Monoclinic TaWGe2Si2 from first principles

The starting structure is that of WSi2 (I4/mmm), with 1/2 of the W replaced by Ta and 1/2 of the Si replaced by Ge in one ordered arrangement.

How was it computed?
VASP relaxed the cell in PBEsol, with PBE PAW potentials (Si, Ge_d, Ta_pv, W_sv), a 500 eV cutoff, Gaussian smearing of 0.1 eV. A copy was also relaxed with the machine-learned potential PET-OMAD-S.

Computing times, on virtual CPUs of a shared server
Method | k-points | One run
PBEsol (VASP) | 13×13×7 | 4.2 min on 4 CPUs
rSCAN (VASP) | 13×13×7 | 6.2 min on 4 CPUs
PET-OMAD-S | n/a | under 1 s on 1 CPU
One run is the wall time to compute the 6-atom cell from scratch, at fixed geometry with those k-points, plus any analysis of its bands, orbitals and charges, which differs between methods.

The density of states is a broadened average over interpolated bands, and can be 20% or more from the value at the Fermi level itself.

What does the calculation predict?
Method | Formation energy (eV/atom) | Volume per atom (Å³) | Bulk modulus (GPa) | Density of states at E_F (states/eV per atom)
PBEsol | −0.307 | 14.63 | n/a | 0.25
PET-OMAD-S | −0.294 | 14.63 | 179 | n/a

It has no band gap in PBEsol, and the states at the Fermi level are mainly Ta d and W d.

What is known of its stability?
At 0 K, PET-OMAD-S finds no imaginary vibration in a supercell of 48 atoms.

Where are the atoms?
The crystal is monoclinic (Cm). Its primitive cell in fractional coordinates:
a, b, c = 4.681, 4.681, 6.58 Å; α, β, γ = 110.47°, 110.47°, 41.03°
Si 0.3365 0.3365 0.678
Si 0.6634 0.6634 0.8303
Ge 0.3342 0.3342 0.1593
Ge 0.6667 0.6667 0.3354
Ta 0.0002 0.0002 0.5058
W 0.999 0.999 0.9912